Monoclinic Y4Ta3NbO16 from first principles

Y4Ta3NbO16 was modelled from ScTaO4 (P2/c) by rearranging the Sc and Ta atoms into a pattern of space group Pnc2, then replacing 25% of the Ta by Nb in an ordered pattern, then replacing Sc by Y.

Structure relaxed by r2SCAN in the program VASP. Also run on that structure: the hybrid HSE06 (VASP).

Computing times, on virtual CPUs of a shared Intel Xeon server
Method | k-points | One run
r2SCAN (VASP) | 4×4×4 | not given
r2SCAN (GPAW) | 4×4×4 | 31 min on 8 CPUs
mBJ (VASP) | 4×4×4 | not given
Hartree-Fock (VASP) | 2×2×2 | not given
HSE06 (VASP) | 2×2×2 | not given
One run is the wall time to compute the 24-atom cell from scratch, at fixed geometry with those k-points, plus any analysis of its bands, orbitals and charges, which differs between methods.

An atom moved by 0.8 Å as the cell relaxed, so its bonds may not be those that it was built with.

data_Y4Ta3NbO16
_symmetry_space_group_name_H-M 'C2'
_symmetry_Int_Tables_number 5
_cell_length_a 10.237
_cell_length_b 10.911
_cell_length_c 6.959
_cell_angle_alpha 90
_cell_angle_beta 130.66
_cell_angle_gamma 90
loop_
_atom_site_label
_atom_site_fract_x
_atom_site_fract_y
_atom_site_fract_z
O1 0.2972 0.1656 0.3466
O2 0.2012 0.1661 0.651
O3 0.4516 0.0836 0.1519
O4 0.0493 0.0831 0.8494
O5 0.0129 0.3435 0.2582
O6 0.0131 0.8435 0.2618
O7 0.2357 0.9057 0.2403
O8 0.2368 0.4062 0.2414
Y1 0.2514 0.2428 0.0004
Nb1 0 0.9749 0
Ta1 0 0.4727 0
Y2 0 0.5078 0.5
Y3 0 0.0069 0.5
Ta2 0.2506 0.2771 0.5001

Property | r2SCAN | HSE06
Band gap (eV) | 4.15 | 5.29
Formation energy (eV/atom) | −3.582 | n/a
Volume per atom (Å³) | 12.28 | n/a
Harmonic-mean electron mass (m_e) | 4.981 | n/a

In r2SCAN the gap is direct; the valence edge is mainly O p; the conduction edge is mainly Nb d. Hartree-Fock typically makes a semiconductor's gap 5.9 eV too wide. Hartree-Fock in the program VASP disagrees on the band gap, giving 13.88 eV.

At 0 K, the machine-learned potential MACE-MPA-0 finds no imaginary vibration at the zone centre.